Crystal record: Ca2AuNi2 (Immm)

This crystal was derived from Ca2RhNi2 (Immm) by replacing Rh by Au.

We optimised the atoms and lattice with plane-wave r2SCAN in our DFT code, keeping the symmetry. For comparison we relaxed it with PBEsol (our DFT code).

Computing times, on virtual CPUs of a shared AMD EPYC server
Method | k-points | One run
r2SCAN (our DFT code) | 12×12×12 | 1.9 min on 1 CPU
PBEsol (our DFT code) | 12×12×12 | 75 s on 1 CPU
r2SCAN+rVV10 (our DFT code) | 12×12×12 | 58 s on 1 CPU
TM (VASP) | 12×12×12 | not given
HSE06 (our DFT code) | 10×10×10 | 87 s on 12 CPUs
One run is the wall time to compute the 5-atom cell from scratch, at fixed geometry with those k-points, plus any analysis of its bands, orbitals and charges, which differs between methods.

The properties listed below are for a state with no moment on Ni. The plasma energy is the unscreened one, from the bands' slopes on the Fermi surface, which was sampled on a fine grid of its own, and not on the k-mesh. It is not the plasmon's energy, which is shifted by transitions between bands. Among metals that have been measured, Drude fits to optical data mostly come within 10% of such values for simple and noble metals. They are up to about 40% lower for transition metals and their compounds, and lower still for strongly correlated ones. The mean over directions is a root mean square. Spin-orbit coupling can matter with Au: in tests on metals with 5d elements, it lowered the plasma energy by 5% typically and 17% at most. The resistivity is only the part that phonons cause in a perfect, ordered crystal, by the Boltzmann equation with harmonic phonons and no thermal expansion. In tests, half of 74 compounds measured 1.1 to 2 times r2SCAN's value, or 1.2 to 2.1 times PBEsol's, in part from their defects. A quarter measured more, carbides often several times as much, and a few about a third less than was computed. Spin-orbit coupling is left out, and can matter with Au: in tests with Ta, W, Re, Ir and Pt, leaving it out put the resistivity 4 to 36% low. The mean over directions is the inverse of the mean conductivity, and is near a polycrystal's value.

Formation energy (eV/atom): r2SCAN gives −0.340, PBEsol gives −0.348
Volume per atom (Å³): r2SCAN gives 19.21, PBEsol gives 18.77
Resistivity from phonons at 300 K (mean over directions), in μΩ cm: r2SCAN gives 13.8, PBEsol gives 13.1
Drude plasma energy (mean over directions), in eV: r2SCAN gives 3.85, PBEsol gives 3.82

It has no band gap in r2SCAN. It has none in HSE06 either.

At 0 K, r2SCAN finds no imaginary vibration in a supercell of 320 atoms.

data_Ca2AuNi2
_symmetry_space_group_name_H-M 'Immm'
_symmetry_Int_Tables_number 71
_cell_length_a 4.345
_cell_length_b 5.178
_cell_length_c 8.54
_cell_angle_alpha 90
_cell_angle_beta 90
_cell_angle_gamma 90
loop_
_atom_site_label
_atom_site_fract_x
_atom_site_fract_y
_atom_site_fract_z
Ca1 0 0 0.2996
Ni1 0 0.2711 0
Au1 0.5 0 0